Crystal record: SrScPt2Ga2 (P-3m1)

The starting structure is a calculated one from the Alexandria database (agm004752105).

How was it computed?
Our DFT code relaxed the cell in r2SCAN, with our DFT code's soft PAW datasets, plane waves to 500 eV, Gaussian smearing of 0.1 eV. A copy was also relaxed with PBEsol (our DFT code).

Computing times, on virtual CPUs of a shared AMD EPYC server
Method | k-points | One run
r2SCAN (our DFT code) | 11×11×6 | 69 s on 1 CPU
PBEsol (our DFT code) | 11×11×6 | 57 s on 1 CPU
SCAN+rVV10 (VASP) | 11×11×6 | not given
r2SCAN+rVV10 (VASP) | 11×11×6 | not given
HSE06 (our DFT code) | 9×9×5 | 56 s on 6 CPUs
One run is the wall time to compute the 6-atom cell from scratch, at fixed geometry with those k-points, plus any analysis of its bands, orbitals and charges, which differs between methods.

The plasma energy is the unscreened one, from the bands' slopes on the Fermi surface, which was sampled on a fine grid of its own, and not on the k-mesh. It is not the plasmon's energy, which is shifted by transitions between bands. Among metals that have been measured, Drude fits to optical data mostly come within 10% of such values for simple and noble metals. They are up to about 40% lower for transition metals and their compounds, and lower still for strongly correlated ones. The mean over directions is a root mean square, and can be far from the value in any one direction: here the values in the basal plane and along c differ by a factor of up to 2.0. Spin-orbit coupling can matter with Pt: in tests on metals with 5d elements, it lowered the plasma energy by 5% typically and 17% at most. The resistivity is only the part that phonons cause in a perfect, ordered crystal, by the Boltzmann equation with harmonic phonons and no thermal expansion. In tests, half of 74 compounds measured 1.1 to 2 times r2SCAN's value, or 1.2 to 2.1 times PBEsol's, in part from their defects. A quarter measured more, carbides often several times as much, and a few about a third less than was computed. Spin-orbit coupling is left out, and can matter with Pt: in tests with Ta, W, Re, Ir and Pt, leaving it out put the resistivity 4 to 36% low. The mean over directions is the inverse of the mean conductivity, and is near a polycrystal's value.

Where are the atoms?
data_SrScPt2Ga2
_symmetry_space_group_name_H-M 'P-3m1'
_symmetry_Int_Tables_number 164
_cell_length_a 4.394
_cell_length_b 4.394
_cell_length_c 7.413
_cell_angle_alpha 90
_cell_angle_beta 90
_cell_angle_gamma 120
loop_
_atom_site_label
_atom_site_fract_x
_atom_site_fract_y
_atom_site_fract_z
Sc1 0 0 0.5
Ga1 0.6667 0.3333 0.3053
Sr1 0 0 0
Pt1 0.3333 0.6667 0.3115

What is known of its stability?
At 0 K, r2SCAN finds no imaginary vibration in a supercell of 192 atoms.

What does the calculation predict?
Property | r2SCAN | PBEsol
Formation energy (eV/atom) | −1.057 | −0.959
Volume per atom (Å³) | 20.66 | 20.17
Resistivity from phonons at 300 K (mean over directions), in μΩ cm | 23.2 | 23.8
Drude plasma energy (mean over directions), in eV | 4.79 | 4.64

It has no band gap in r2SCAN. It has none in HSE06 either.